Relaxed structures: PbBr2

Biaxial strain was applied to PbBr2 in the (001) plane. Positive strain is tensile. The atoms and the rest of the lattice relaxed, so that the only stress is the imposed one.

PbBr2 (Cmce), -1% biaxial strain in the (001) plane, relaxed in rev-vdW-DF2 (Quantum ESPRESSO):
{"group": "Cmce", "cell": {"a": 4.416, "b": 7.466, "c": 13.125}, "sites": [["Br", "8f", 0, 0.1634, 0.369], ["Pb", "4a", 0, 0, 0]]}

PbBr2 (Cmce), -0.5% biaxial strain in the (001) plane, relaxed in rev-vdW-DF2 (Quantum ESPRESSO):
{"group": "Cmce", "cell": {"a": 4.438, "b": 7.504, "c": 13.058}, "sites": [["Br", "8f", 0, 0.1634, 0.3693], ["Pb", "4a", 0, 0, 0]]}

PbBr2 (Cmce), +0.5% biaxial strain in the (001) plane, relaxed in rev-vdW-DF2 (Quantum ESPRESSO):
{"group": "Cmce", "cell": {"a": 4.483, "b": 7.579, "c": 12.92}, "sites": [["Br", "8f", 0, 0.1635, 0.87], ["Pb", "4b", 0, 0, 0.5]]}

PbBr2 (Cmce), +1% biaxial strain in the (001) plane, relaxed in rev-vdW-DF2 (Quantum ESPRESSO):
{"group": "Cmce", "cell": {"a": 4.505, "b": 7.617, "c": 12.85}, "sites": [["Br", "8f", 0, 0.1635, 0.3704], ["Pb", "4a", 0, 0, 0]]}

PbBr2 (Cmce), +1% biaxial strain in the (001) plane, other dimensions held, relaxed in rev-vdW-DF2 (Quantum ESPRESSO):
{"group": "Cmce", "cell": {"a": 4.505, "b": 7.617, "c": 12.992}, "sites": [["Br", "8f", 0, 0.1636, 0.3714], ["Pb", "4a", 0, 0, 0]]}
